Monoclinic SbNSe from first principles

SbNSe was derived from SbNS (P21/c) by replacing S by Se. The last rev-vdW-DF2 run on this cell left a force of 0.11 eV/Å, so it isn't at rest in the electronic state that this run found.

Method
Structure relaxed by rev-vdW-DF2 in the program VASP. Also run on that structure: the hybrid HSE06+D3(BJ) (VASP), TASK (VASP) and r2SCAN+D3(BJ) (GPAW).

Computing times, on virtual CPUs of a shared Intel Xeon server
Method | k-points | One run
rev-vdW-DF2 (VASP) | 3×6×4 | not given
TASK (VASP) | 3×6×4 | not given
r2SCAN+D3(BJ) (GPAW) | 3×6×4 | 59 min on 8 CPUs
CAM-B3LYP (VASP) | 2×3×2 | not given
HSE06+D3(BJ) (VASP) | 2×3×2 | not given
One run is the wall time to compute the 12-atom cell from scratch, at fixed geometry with those k-points, plus any analysis of its bands, orbitals and charges, which differs between methods. Semilocal runs correct the energies, forces and stresses of HSE06+D3(BJ) (VASP) for a coarse k-mesh, and a single run's time leaves them out.

Spin-orbit coupling is left out of the properties listed below, though the crystal holds Sb. TASK is a meta-GGA for band gaps, whose exchange depends strongly on the kinetic energy density, with LDA correlation. The HSE06+D3(BJ) k-mesh is coarse, which can put its gap about 0.05 eV off.

Properties
Band gap (eV): rev-vdW-DF2 gives 0.85, HSE06+D3(BJ) gives 1.46, TASK gives 1.49, r2SCAN+D3(BJ) gives 1.08
Formation energy (eV/atom): rev-vdW-DF2 gives −0.051
Volume per atom (Å³): rev-vdW-DF2 gives 31.08
Harmonic-mean hole mass (m_e): rev-vdW-DF2 gives 0.27

In rev-vdW-DF2 the gap is indirect; the valence edge is mainly Se p and Sb p; the conduction edge is mainly Se p and Sb p. CAM-B3LYP typically makes a semiconductor's gap 2.5 eV too wide. The hybrid CAM-B3LYP in the program VASP disagrees on the band gap, giving 3.93 eV. The machine-learned potential PET-MAD-S 1.6+D3(BJ) has no result, as it relaxes the crystal to another structure.

Structure
The crystal is monoclinic, P21/c (No. 14), with a = 8.774 Å, b = 4.672 Å, c = 9.201 Å, β = 98.6°. Its sites are N 4e (0.516, 0.394, 0.026); Se 4e (0.173, 0.306, 0.225); Sb 4e (0.904, 0.191, 0.080).